Computed properties of InAlAsBi (Pmm2)

InAlAsBi was built from InAlAsSb (Pmm2; itself made from AlSb by substitution) by replacing Sb by Bi.

Method
PBEsol: plane-wave DFT (VASP), gave the structure
PET-OMat-S: machine-learned potential, relaxed for itself

Computing times, on virtual CPUs of a shared server
Method | k-points | One run
PBEsol (VASP) | 7×7×5 | not given
r2SCAN (GPAW) | 7×7×5 | 2.9 min on 4 CPUs
PET-OMat-S | n/a | under 1 s on 1 CPU
One run is the wall time to compute the 4-atom cell from scratch, at fixed geometry with those k-points, plus any analysis of its bands, orbitals and charges, which differs between methods.

Structure
The crystal is orthorhombic (Pmm2). Its primitive cell in POSCAR format:
InAlAsBi
1.0
4.4126 0 0
0 4.3422 0
0 0 6.2227
Al As In Bi
1 1 1 1
Direct
0.5 0.5 0.5236
0.5 0 0.7324
0 0 0.9743
0 0.5 0.2696

Properties
Formation energy (eV/atom): PBEsol gives −0.059, PET-OMat-S gives −0.090
Volume per atom (Å³): PBEsol gives 29.81, PET-OMat-S gives 31.27
Bulk modulus (GPa): PBEsol gives 49, PET-OMat-S gives 43
Highest TO phonon at Γ (cm⁻¹): PBEsol gives 308, PET-OMat-S gives 294

It has no band gap in PBEsol.

Stability
At 0 K, PBEsol finds no imaginary vibration at the zone centre.